Monoclinic Pd2PtC2 from first principles

Pd2PtC2 was built from Pt3B2 (R-3c) by replacing 66.7% of the Pt by Pd in an ordered pattern, then replacing B by C.

The geometry is from r2SCAN (our DFT code, 500 eV cutoff) under symmetry constraints. Values from the hybrid HSE06 (our DFT code), PBEsol (our DFT code) and the machine-learned potential PET-OMat-S follow a separate relaxation.

Computing times, on virtual CPUs of a shared AMD EPYC server
Method | k-points | One run
r2SCAN (our DFT code) | 7×7×7 | 2.3 min on 1 CPU
r2SCAN (VASP) | 7×7×7 | not given
PBEsol (our DFT code) | 7×7×7 | 1.7 min on 1 CPU
mBEEF (VASP) | 7×7×7 | not given
HSE06 (our DFT code) | 7×7×7 | 1.8 min on 8 CPUs
PET-OMat-S | n/a | under 1 s on 1 CPU
One run is the wall time to compute the 10-atom cell from scratch, at fixed geometry with those k-points, plus any analysis of its bands, orbitals and charges, which differs between methods.

The formation energy's elemental references include diamond-cubic C. HSE06 tends to make a metal's bands too wide and its moments too large, so a GGA is often nearer to measurement. The density of states is a broadened average over interpolated bands, and can be 20% or more from the value at the Fermi level itself.

The crystal is monoclinic, C2 (No. 5), with a = 9.917 Å, b = 5.651 Å, c = 5.187 Å, β = 120.4°. Its sites are C 4c (0.081, 0.311, 0.814), 4c (0.141, 0.759, 0.327); Pd 2b (0, 0.835, 1/2), 2a (0, 0.035, 0), 4c (0.220, 0.578, 0.077); Pt 4c (0.150, 0.417, 0.508).

At 0 K, PET-OMat-S finds no imaginary vibration in a supercell of 80 atoms. In r2SCAN it is unstable against its elements.

Property | r2SCAN | HSE06 | PBEsol | PET-OMat-S
Formation energy (eV/atom) | 0.764 | 0.810 | 0.765 | 0.747
Volume per atom (Å³) | 12.53 | 12.33 | 12.21 | 12.73
Bulk modulus (GPa) | n/a | n/a | n/a | 177
Density of states at E_F (states/eV per atom) | 0.42 | 0.31 | 0.44 | n/a

It has no band gap in r2SCAN. It has none in HSE06 either.